Relaxed structures: Mo2ReS5Te

Sheets with different numbers of (001) layers were taken from layered Mo2ReS5Te, stacked as in the bulk. Indices refer to the conventional cell of the ordered crystal (Cm). Each sheet stands free in vacuum, and its atoms and in-plane lattice relaxed.

Mo2ReS5Te (Cm), relaxed in r2SCAN+D3(BJ):
{"group": "Cm", "cell": {"a": 17.014, "b": 3.207, "c": 6.589, "beta": 105.53}, "sites": [["Mo", "2a", 0.0017, 0, 0.0107], ["Mo", "2a", 0.1578, 0.5, 0.0034], ["Re", "2a", 0.3445, 0, 0.0092], ["S", "2a", 0.0813, 0, 0.7608], ["S", "2a", 0.1354, 0, 0.2513], ["S", "2a", 0.301, 0.5, 0.2234], ["S", "2a", 0.4232, 0, 0.765], ["S", "2a", 0.4727, 0, 0.2562], ["Te", "2a", 0.2484, 0.5, 0.714]]}

Mo2ReS5Te (Cm), relaxed in rVV10:
{"group": "Cm", "cell": {"a": 17.264, "b": 3.255, "c": 6.633, "beta": 105.51}, "sites": [["Mo", "2a", 0.3423, 0, 0.9967], ["Mo", "2a", 0.4984, 0.5, 0.9889], ["Re", "2a", 0.1551, 0.5, 0.9901], ["S", "2a", 0.027, 0.5, 0.7404], ["S", "2a", 0.0767, 0.5, 0.2372], ["S", "2a", 0.1992, 0, 0.7746], ["S", "2a", 0.3647, 0.5, 0.7467], ["S", "2a", 0.4189, 0.5, 0.2415], ["Te", "2a", 0.2517, 0, 0.2899]]}

A sheet of Mo2ReS5Te (Cm), 1 layer, relaxed in r2SCAN+D3(BJ):
9
Lattice="8.6589 -0.0027 0 -0.5953 3.1577 0 0 0 16.5112" pbc="T T F"
Te 3.718 0.701 6.52
S 6.291 2.821 6.841
S 0.569 1.742 6.874
Mo 5.73 1.08 8.373
Re 2.325 2.073 8.399
Mo 8.048 3.152 8.431
S 3.721 0.701 9.761
S 0.612 1.75 9.974
S 6.222 2.808 9.959

A sheet of Mo2ReS5Te (Cm), 1 layer, relaxed in rVV10:
9
Lattice="8.7724 -0.0019 0 -0.6028 3.1975 0 0 0 16.5112" pbc="T T F"
Te 3.768 0.71 6.481
S 6.375 2.857 6.817
S 0.576 1.764 6.852
Mo 5.806 1.094 8.373
Re 2.351 2.099 8.406
Mo 8.155 3.193 8.434
S 3.775 0.712 9.784
S 0.615 1.772 10.004
S 6.303 2.844 9.983

A sheet of Mo2ReS5Te (Cm), 2 layers, relaxed in r2SCAN+D3(BJ):
18
Lattice="8.6584 -0.0002 0 -0.5943 3.1528 0 0 0 22.9021" pbc="T T F"
Te 3.726 0.702 6.541
S 0.571 1.74 6.875
S 6.298 2.82 6.851
Mo 5.746 1.083 8.389
Re 2.31 2.068 8.411
Mo 8.058 3.152 8.44
S 3.719 0.701 9.765
S 0.613 1.748 9.997
S 6.241 2.809 9.968
Te 5.421 1.022 12.904
S 2.294 2.065 13.25
S 8.002 3.141 13.214
Mo 7.429 1.401 14.748
Mo 1.698 0.32 14.804
Re 4.05 2.396 14.79
S 5.436 1.025 16.157
S 2.32 2.07 16.349
S 7.933 3.128 16.331

A sheet of Mo2ReS5Te (Cm), 2 layers, relaxed in rVV10:
18
Lattice="8.7782 0.0002 0 -0.6024 3.1957 0 0 0 22.9021" pbc="T T F"
Te 3.785 0.714 6.482
S 0.584 1.765 6.83
S 6.393 2.86 6.807
Mo 0.003 0.001 8.423
Mo 5.834 1.1 8.37
Re 2.341 2.096 8.396
S 3.781 0.713 9.766
S 0.625 1.772 10.012
S 6.335 2.849 9.974
Te 5.49 1.035 12.886
S 2.319 2.092 13.245
S 8.108 3.183 13.209
Mo 1.716 0.324 14.826
Mo 7.527 1.419 14.769
Re 4.096 2.427 14.815
S 5.509 1.038 16.2
S 2.342 2.096 16.397
S 8.037 3.17 16.375
